V2Pt3Pd (Pmm2)

The starting structure is a calculated one from the Open Quantum Materials Database.

Method
Our DFT code relaxed the cell in r2SCAN, with our DFT code's soft PAW datasets, plane waves to 500 eV, Gaussian smearing of 0.1 eV. A copy was also relaxed with the hybrid HSE06 (our DFT code) and PBEsol (our DFT code).

Computing times, on virtual CPUs of a shared AMD EPYC server
Method | k-points | One run
r2SCAN (our DFT code) | 14×10×5 | 2.3 min on 1 CPU
PBEsol (our DFT code) | 14×10×5 | 83 s on 1 CPU
r2SCAN+rVV10 (VASP) | 14×10×5 | not given
OFR2 (VASP) | 14×10×5 | not given
HSE12 (our DFT code) | 11×8×4 | 1.7 min on 4 CPUs
HSE06 (our DFT code) | 11×8×4 | 1.7 min on 4 CPUs
RPA@r2SCAN (VASP) | n/a | not given
PBEsol+DMFT (w2dynamics) | 14×10×4 | not given
One run is the wall time to compute the 6-atom cell from scratch, at fixed geometry with those k-points, plus any analysis of its bands, orbitals and charges, which differs between methods. The RPA's time for a cell covers about twenty starts of its program, on the primitive cell and several k-meshes, which count as one run. DMFT's k-points and times are for primitive cells, which can have fewer atoms, and one run covers its bands and all the iterations of its loop.

HSE06 tends to make a metal's bands too wide and its moments too large, so a GGA is often nearer to measurement. The density of states is a broadened average over interpolated bands, and can be 20% or more from the value at the Fermi level itself.

Properties
Property | Method and value
Formation energy (eV/atom) | r2SCAN gives −0.534, HSE06 gives −0.580, PBEsol gives −0.520
Volume per atom (Å³) | r2SCAN gives 14.32, HSE06 gives 14.16, PBEsol gives 14.09
Bulk modulus (GPa) | PBEsol gives 265
Density of states within 0.4 eV of E_F (states/eV per atom) | r2SCAN gives 0.70, HSE06 gives 0.52, PBEsol gives 0.73
Shear modulus (GPa) | PBEsol gives 123
Debye temperature from elasticity (K) | PBEsol gives 387

It has no band gap in r2SCAN, and the states at the Fermi level are mainly V d and Pt d. It has none in HSE12 or HSE06 either. The machine-learned potential SevenNet-0 disagrees on the shear modulus, giving 52 GPa. Dynamical mean-field theory (PBEsol+DMFT in w2dynamics; U = 5.1 eV and J = 0.7 eV on Pd d; U = 4.9 eV and J = 0.64 eV on V d) describes the paramagnet at 600 K. Such results depend on U and J. The paramagnet is a Fermi liquid. It has a mass enhancement of 1.3 and no large unscreened d moment.

Stability
At 0 K, r2SCAN finds no imaginary vibration at the zone centre, though the machine-learned potential SevenNet-0 finds it unstable, with imaginary vibration in a supercell of 48 atoms (down to 131i cm⁻¹). The RPA's numerical error is about 5 meV per atom in a crystal with a clear gap and 15 in one without, or at times three times that, so it doesn't resolve smaller differences. In RPA@r2SCAN (VASP), at the r2SCAN geometry, this crystal's formation energy from the elements is −0.550 eV/atom.

Structure
The crystal is orthorhombic (Pmm2). Its primitive cell in POSCAR format:
V2Pt3Pd
1.0
2.7181 0 0
0 3.7907 0
0 0 8.3406
V Pd Pt
2 1 3
Direct
0 0 0.9997
0.5 0.5 0.4991
0 0 0.6638
0 0 0.3439
0.5 0.5 0.1611
0.5 0.5 0.8372